Relaxed structures: Pt2Si3

Films of Pt2Si3 with (10-10) faces were cut to different thicknesses. Each has the bulk's composition, and bare surfaces. The in-plane lattice was held at the bulk's, and all atoms relaxed.

The (10-10) surface of Pt2Si3 (P63/mmc), 6.8 Å film, relaxed in r2SCAN (VASP):
20
Lattice="3.9097 0 0 0 12.0183 0 0 0 18.6342" pbc="T T F"
Pt 0 1.596 6.64
Pt 0 4.413 6.64
Si 0 6.79 6.572
Si 0 11.237 6.572
Si 1.955 3.005 7.312
Si 1.955 9.014 7.671
Si 0 0.751 8.751
Si 0 5.258 8.751
Pt 0 7.671 8.86
Pt 0 10.356 8.86
Pt 1.955 1.662 9.775
Pt 1.955 4.347 9.775
Si 1.955 6.76 9.883
Si 1.955 11.267 9.883
Si 0 3.005 10.963
Si 0 9.014 11.322
Pt 1.955 7.605 11.994
Pt 1.955 10.422 11.994
Si 1.955 0.781 12.062
Si 1.955 5.228 12.062

The (10-10) surface of Pt2Si3 (P63/mmc), 6.8 Å film, relaxed in PBEsol (VASP):
20
Lattice="3.9034 0 0 0 11.9734 0 0 0 18.6342" pbc="T T F"
Pt 0 1.595 6.642
Pt 0 4.391 6.642
Si 0 6.774 6.583
Si 0 11.186 6.583
Si 1.952 2.993 7.342
Si 1.952 8.98 7.633
Si 0 0.76 8.759
Si 0 5.227 8.759
Pt 0 7.65 8.862
Pt 0 10.31 8.862
Pt 1.952 1.663 9.772
Pt 1.952 4.323 9.772
Si 1.952 6.746 9.875
Si 1.952 11.214 9.875
Si 0 2.993 11.001
Si 0 8.98 11.292
Pt 1.952 7.582 11.992
Pt 1.952 10.378 11.992
Si 1.952 0.787 12.051
Si 1.952 5.199 12.051

The (10-10) surface of Pt2Si3 (P63/mmc), 10.1 Å film, relaxed in r2SCAN (VASP):
30
Lattice="3.9097 0 0 0 12.0183 0 0 0 22.0147" pbc="T T F"
Si 0 6.77 6.56
Si 0 11.258 6.56
Pt 0 1.617 6.673
Pt 0 4.392 6.673
Si 1.955 3.005 7.317
Si 1.955 9.014 7.633
Si 0 0.72 8.764
Si 0 5.289 8.764
Pt 0 7.682 8.863
Pt 0 10.345 8.863
Pt 1.955 1.647 9.835
Pt 1.955 4.362 9.835
Si 1.955 6.798 9.922
Si 1.955 11.23 9.922
Si 0 3.005 10.914
Si 0 9.014 11.1
Si 1.955 0.789 12.093
Si 1.955 5.22 12.093
Pt 1.955 7.657 12.18
Pt 1.955 10.371 12.18
Pt 0 1.673 13.152
Pt 0 4.336 13.152
Si 0 6.73 13.25
Si 0 11.298 13.25
Si 1.955 3.005 14.382
Si 1.955 9.014 14.698
Pt 0 7.626 15.342
Pt 0 10.401 15.342
Si 0 0.761 15.455
Si 0 5.249 15.455

The (10-10) surface of Pt2Si3 (P63/mmc), 10.1 Å film, relaxed in PBEsol (VASP):
30
Lattice="3.9034 0 0 0 11.9734 0 0 0 22.0147" pbc="T T F"
Si 0 6.755 6.57
Si 0 11.205 6.57
Pt 0 1.617 6.674
Pt 0 4.37 6.674
Si 1.952 2.993 7.362
Si 1.952 8.98 7.607
Si 0 0.726 8.77
Si 0 5.261 8.77
Pt 0 7.659 8.864
Pt 0 10.301 8.864
Pt 1.952 1.648 9.829
Pt 1.952 4.339 9.829
Si 1.952 6.786 9.927
Si 1.952 11.174 9.927
Si 0 2.993 10.918
Si 0 8.98 11.097
Si 1.952 0.799 12.087
Si 1.952 5.188 12.087
Pt 1.952 7.635 12.186
Pt 1.952 10.326 12.186
Pt 0 1.673 13.151
Pt 0 4.314 13.151
Si 0 6.712 13.245
Si 0 11.248 13.245
Si 1.952 2.993 14.408
Si 1.952 8.98 14.653
Pt 0 7.604 15.34
Pt 0 10.357 15.34
Si 0 0.769 15.445
Si 0 5.218 15.445

The (10-10) surface of Pt2Si3 (P63/mmc), 13.5 Å film, relaxed in r2SCAN (VASP):
40
Lattice="3.9097 0 0 0 12.0183 0 0 0 25.3952" pbc="T T F"
Si 0 6.775 6.547
Si 0 11.253 6.547
Pt 0 1.612 6.661
Pt 0 4.397 6.661
Si 1.955 3.005 7.34
Si 1.955 9.014 7.546
Si 0 0.734 8.767
Si 0 5.276 8.767
Pt 0 7.677 8.826
Pt 0 10.35 8.826
Pt 1.955 1.648 9.847
Pt 1.955 4.362 9.847
Si 1.955 6.802 9.909
Si 1.955 11.225 9.909
Si 0 3.005 10.94
Si 0 9.014 11.05
Si 1.955 0.778 12.098
Si 1.955 5.231 12.098
Pt 1.955 7.657 12.185
Pt 1.955 10.37 12.185
Pt 0 1.648 13.21
Pt 0 4.361 13.21
Si 0 6.788 13.297
Si 0 11.24 13.297
Si 1.955 3.005 14.345
Si 1.955 9.014 14.455
Si 0 0.793 15.486
Si 0 5.216 15.486
Pt 0 7.657 15.548
Pt 0 10.371 15.548
Pt 1.955 1.668 16.569
Pt 1.955 4.341 16.569
Si 1.955 6.743 16.628
Si 1.955 11.285 16.628
Si 0 3.005 17.85
Si 0 9.014 18.055
Pt 1.955 7.622 18.734
Pt 1.955 10.406 18.734
Si 1.955 0.765 18.848
Si 1.955 5.244 18.848

The (10-10) surface of Pt2Si3 (P63/mmc), 13.5 Å film, relaxed in PBEsol (VASP):
40
Lattice="3.9034 0 0 0 11.9734 0 0 0 25.3952" pbc="T T F"
Si 0 6.755 6.559
Si 0 11.206 6.559
Pt 0 1.614 6.67
Pt 0 4.373 6.67
Si 1.952 2.993 7.38
Si 1.952 8.98 7.541
Si 0 0.739 8.778
Si 0 5.248 8.778
Pt 0 7.654 8.83
Pt 0 10.306 8.83
Pt 1.952 1.648 9.845
Pt 1.952 4.338 9.845
Si 1.952 6.789 9.915
Si 1.952 11.171 9.915
Si 0 2.993 10.946
Si 0 8.98 11.053
Si 1.952 0.785 12.096
Si 1.952 5.202 12.096
Pt 1.952 7.634 12.187
Pt 1.952 10.326 12.187
Pt 0 1.647 13.208
Pt 0 4.34 13.208
Si 0 6.772 13.299
Si 0 11.188 13.299
Si 1.952 2.993 14.342
Si 1.952 8.98 14.449
Si 0 0.802 15.48
Si 0 5.184 15.48
Pt 0 7.635 15.55
Pt 0 10.325 15.55
Pt 1.952 1.668 16.565
Pt 1.952 4.319 16.565
Si 1.952 6.725 16.617
Si 1.952 11.235 16.617
Si 0 2.993 17.854
Si 0 8.98 18.015
Pt 1.952 7.6 18.725
Pt 1.952 10.36 18.725
Si 1.952 0.768 18.837
Si 1.952 5.219 18.837
